Crystal record: NaLiGe2 (C2)

This crystal was derived from NaLiC2 (C2; itself made from LiC by substitution) by replacing C by Ge.

How was it computed?
The geometry is from PBE (GPAW, 500 eV cutoff) under symmetry constraints. Values from the machine-learned potential PET-OMAD-S follow a separate relaxation.

Computing times, on virtual CPUs of a shared server
Method | k-points | One run
PBE (GPAW) | 7×7×3 | 2.7 min on 2 CPUs
PET-OMAD-S | n/a | under 1 s on 1 CPU
One run is the wall time to compute the 12-atom cell from scratch, at fixed geometry with those k-points, plus any analysis of its bands, orbitals and charges, which differs between methods.

An atom moved by 1.8 Å as the cell relaxed, so its bonds may not be those that it was built with. The cell's proportions changed by 96% as it relaxed. The density of states is a broadened average over interpolated bands, and can be 20% or more from the value at the Fermi level itself.

Where are the atoms?
data_NaLiGe2
_symmetry_space_group_name_H-M 'C2'
_symmetry_Int_Tables_number 5
_cell_length_a 10.097
_cell_length_b 5.175
_cell_length_c 9.754
_cell_angle_alpha 90
_cell_angle_beta 97.61
_cell_angle_gamma 90
loop_
_atom_site_label
_atom_site_fract_x
_atom_site_fract_y
_atom_site_fract_z
Li1 0.2196 0.2978 0.7712
Li2 0 0.533 0
Ge1 0.296 0.01 0.4951
Ge2 0.1263 0.297 0.2624
Ge3 0.2636 0.2936 0.0631
Na1 0.4739 0.3152 0.3295
Na2 0 0.0397 0

What does the calculation predict?
Property | PBE | PET-OMAD-S
Formation energy (eV/atom) | −0.066 | −0.085
Volume per atom (Å³) | 21.05 | 20.14
Bulk modulus (GPa) | n/a | 32
Density of states within 0.4 eV of E_F (states/eV per atom) | 0.33 | n/a

It has no band gap in PBE, and the states at the Fermi level are mainly Ge p.

What is known of its stability?
At 0 K, PET-OMAD-S finds no imaginary vibration in a supercell of 48 atoms.